Crystal record: Al2InGaAsSb3 (Amm2)

Al2InGaAsSb3 was derived from In3GaPSb3 (Amm2; itself made from InSb by substitution) by replacing 66.7% of the In by Al in an ordered pattern, then replacing P by As.

Our DFT code relaxed the cell in r2SCAN, with our DFT code's soft PAW datasets, plane waves to 500 eV, Gaussian smearing of 0.02 eV. A copy was also relaxed with the hybrid HISS+SOC (our DFT code) and PBEsol (our DFT code).

Computing times, on virtual CPUs of a shared AMD EPYC server
Method | k-points | One run
r2SCAN (our DFT code) | 6×4×4 | 58 s on 1 CPU
r2SCAN (VASP) | 6×4×4 | not given
PBEsol (our DFT code) | 6×4×4 | 46 s on 1 CPU
r2SCAN+SOC (our DFT code) | 6×4×4 | 2.4 min on 8 CPUs
HSE06 (VASP) | 4×2×2 | not given
HISS+SOC (our DFT code) | 4×2×2 | 3.8 min on 2 CPUs
One run is the wall time to compute the 8-atom cell from scratch, at fixed geometry with those k-points, plus any analysis of its bands, orbitals and charges, which differs between methods. Semilocal runs correct the energies, forces and stresses of HSE06 (VASP) and HISS+SOC (our DFT code) for a coarse k-mesh, and a single run's time leaves them out.

HISS is a doubly range-separated hybrid on PBE, with exact exchange only at middle range.

Method | Band gap (eV) | Formation energy (eV/atom) | Volume per atom (Å³) | Bulk modulus (GPa)
r2SCAN | 0.00 | −0.255 | 29.07 | n/a
HISS+SOC | 0.15 | n/a | 28.49 | n/a
PBEsol | 0.00 | −0.110 | 28.74 | 52

It has no band gap in r2SCAN. VdW-DF2 in the program VASP disagrees on the volume per atom, giving 32.53 Å³. SCAN in the program VASP has no result, as its relaxation didn't settle in 14 steps.

At 0 K, r2SCAN finds no imaginary vibration at the zone centre.

The crystal is orthorhombic (Amm2). Its primitive cell in POSCAR format:
Al2InGaAsSb3
1.0
4.3513 0 0
0 4.3535 6.139
0 -4.3535 6.139
As Ga Al In Sb
1 1 2 1 3
Direct
0 0.3761 0.3761
0.5 0.4934 0.4934
0 0.4916 0.0178
0 0.0178 0.4916
0.5 0.9992 0.9992
0.5 0.8722 0.3868
0 0.8629 0.8629
0.5 0.3868 0.8722